Relaxed structures: La2CuO4

In La2CuO4, one Cu atom in 5 was replaced by Sb or Te. All runs used one cell of 35 atoms, in which the atoms and the lattice relaxed.

La2CuO4 (I4/mmm), relaxed in r2SCAN+D3(BJ)-ATM:
{"group": "I4/mmm", "cell": {"a": 3.982, "c": 12.584}, "sites": [["Cu", "2a", 0, 0, 0], ["La", "4e", 0, 0, 0.3517], ["O", "4c", 0, 0.5, 0], ["O", "4d", 0, 0.5, 0.25]]}

La2CuO4 (I4/mmm), relaxed in HSE03:
{"group": "I4/mmm", "cell": {"a": 3.993, "c": 12.574}, "sites": [["Cu", "2a", 0, 0, 0], ["La", "4e", 0, 0, 0.3511], ["O", "4c", 0, 0.5, 0], ["O", "4d", 0, 0.5, 0.25]]}

Sb substituting for Cu in La2CuO4 (I4/mmm), 1 in 5, relaxed in r2SCAN:
{"group": "I4", "cell": {"a": 9.019, "c": 12.651}, "sites": [["Cu", "8c", 0.0963, 0.701, 0.4993], ["La", "2a", 0, 0, 0.3479], ["La", "2a", 0, 0, 0.6459], ["La", "8c", 0.1034, 0.7002, 0.8526], ["La", "8c", 0.1042, 0.6899, 0.1523], ["O", "4b", 0, 0.5, 0.0045], ["O", "4b", 0, 0.5, 0.254], ["O", "8c", 0.0968, 0.2004, 0.7499], ["O", "8c", 0.0998, 0.2002, 0.9895], ["O", "8c", 0.1, 0.1997, 0.5005], ["O", "8c", 0.1014, 0.2022, 0.2484], ["Sb", "2a", 0, 0, 0.037]]}

Sb substituting for Cu in La2CuO4 (I4/mmm), 1 in 5, relaxed in PBEsol:
{"group": "I4", "cell": {"a": 8.952, "c": 12.51}, "sites": [["Cu", "8c", 0.0967, 0.701, 0.4992], ["La", "2a", 0, 0, 0.348], ["La", "2a", 0, 0, 0.6458], ["La", "8c", 0.1036, 0.7002, 0.8528], ["La", "8c", 0.1043, 0.6894, 0.1518], ["O", "4b", 0, 0.5, 0.0047], ["O", "4b", 0, 0.5, 0.2543], ["O", "8c", 0.0968, 0.2002, 0.7503], ["O", "8c", 0.0991, 0.1998, 0.5004], ["O", "8c", 0.1008, 0.2026, 0.9898], ["O", "8c", 0.1012, 0.2018, 0.2474], ["Sb", "2a", 0, 0, 0.039]]}

Sb substituting for Cu in La2CuO4 (I4/mmm), 1 in 5, relaxed in r2SCAN+D3(BJ)-ATM:
{"group": "I4", "cell": {"a": 8.999, "c": 12.607}, "sites": [["Cu", "8c", 0.0964, 0.7009, 0.4992], ["La", "2a", 0, 0, 0.348], ["La", "2a", 0, 0, 0.6457], ["La", "8c", 0.1033, 0.7002, 0.8528], ["La", "8c", 0.1042, 0.6899, 0.1521], ["O", "4b", 0, 0.5, 0.0044], ["O", "4b", 0, 0.5, 0.2539], ["O", "8c", 0.0968, 0.2003, 0.7499], ["O", "8c", 0.0997, 0.2004, 0.9897], ["O", "8c", 0.0999, 0.1996, 0.5004], ["O", "8c", 0.1014, 0.2023, 0.2483], ["Sb", "2a", 0, 0, 0.0376]]}

Sb substituting for Cu in La2CuO4 (I4/mmm), 1 in 5, relaxed in HSE06:
{"group": "I4", "cell": {"a": 9.015, "c": 12.615}, "sites": [["Cu", "8c", 0.0965, 0.7006, 0.4996], ["La", "2a", 0, 0, 0.3467], ["La", "2a", 0, 0, 0.6457], ["La", "8c", 0.1034, 0.7013, 0.8522], ["La", "8c", 0.1037, 0.6897, 0.1531], ["O", "4b", 0, 0.5, 0.0057], ["O", "4b", 0, 0.5, 0.2546], ["O", "8c", 0.0966, 0.2005, 0.7493], ["O", "8c", 0.0982, 0.1976, 0.9884], ["O", "8c", 0.1002, 0.1999, 0.5005], ["O", "8c", 0.1019, 0.2024, 0.2486], ["Sb", "2a", 0, 0, 0.0378]]}

Te substituting for Cu in La2CuO4 (I4/mmm), 1 in 5, relaxed in r2SCAN:
{"group": "I4/m", "cell": {"a": 9.024, "c": 12.656}, "sites": [["Cu", "8h", 0.0926, 0.7017, 0.5], ["La", "4e", 0, 0, 0.3515], ["La", "16i", 0.1015, 0.6985, 0.1506], ["O", "4c", 0, 0.5, 0], ["O", "4d", 0, 0.5, 0.25], ["O", "8h", 0.0971, 0.1982, 0.5], ["O", "8h", 0.1067, 0.2163, 0], ["O", "16i", 0.1, 0.2017, 0.251], ["Te", "2a", 0, 0, 0]]}

Te substituting for Cu in La2CuO4 (I4/mmm), 1 in 5, relaxed in PBEsol:
{"group": "I4/m", "cell": {"a": 8.956, "c": 12.523}, "sites": [["Cu", "8h", 0.0923, 0.7019, 0.5], ["La", "4e", 0, 0, 0.3514], ["La", "16i", 0.1017, 0.6982, 0.1504], ["O", "4c", 0, 0.5, 0], ["O", "4d", 0, 0.5, 0.25], ["O", "8h", 0.0977, 0.1975, 0.5], ["O", "8h", 0.1068, 0.2164, 0], ["O", "16i", 0.0999, 0.2016, 0.2505], ["Te", "2a", 0, 0, 0]]}

Te substituting for Cu in La2CuO4 (I4/mmm), 1 in 5, relaxed in r2SCAN+D3(BJ)-ATM:
{"group": "I4/m", "cell": {"a": 9.003, "c": 12.61}, "sites": [["Cu", "8h", 0.0925, 0.7017, 0.5], ["La", "4e", 0, 0, 0.3516], ["La", "16i", 0.1015, 0.6985, 0.1504], ["O", "4c", 0, 0.5, 0], ["O", "4d", 0, 0.5, 0.25], ["O", "8h", 0.0974, 0.1982, 0.5], ["O", "8h", 0.1066, 0.2164, 0], ["O", "16i", 0.1, 0.2017, 0.2509], ["Te", "2a", 0, 0, 0]]}

Te substituting for Cu in La2CuO4 (I4/mmm), 1 in 5, relaxed in HSE06:
{"group": "I4/m", "cell": {"a": 9.017, "c": 12.611}, "sites": [["Cu", "8h", 0.0933, 0.701, 0.5], ["La", "4e", 0, 0, 0.3514], ["La", "16i", 0.1014, 0.6988, 0.1512], ["O", "4c", 0, 0.5, 0], ["O", "4d", 0, 0.5, 0.25], ["O", "8h", 0.0957, 0.1996, 0.5], ["O", "8h", 0.1051, 0.2155, 0], ["O", "16i", 0.1001, 0.2017, 0.2511], ["Te", "2a", 0, 0, 0]]}

Te substituting for Cu in La2CuO4 (I4/mmm), 1 in 5, relaxed in HSE03:
{"group": "I4/m", "cell": {"a": 9.021, "c": 12.617}, "sites": [["Cu", "8h", 0.0933, 0.7012, 0.5], ["La", "4e", 0, 0, 0.3513], ["La", "16i", 0.1014, 0.6988, 0.1512], ["O", "4c", 0, 0.5, 0], ["O", "4d", 0, 0.5, 0.25], ["O", "8h", 0.0962, 0.1992, 0.5], ["O", "8h", 0.1053, 0.2153, 0], ["O", "16i", 0.1001, 0.2017, 0.2511], ["Te", "2a", 0, 0, 0]]}
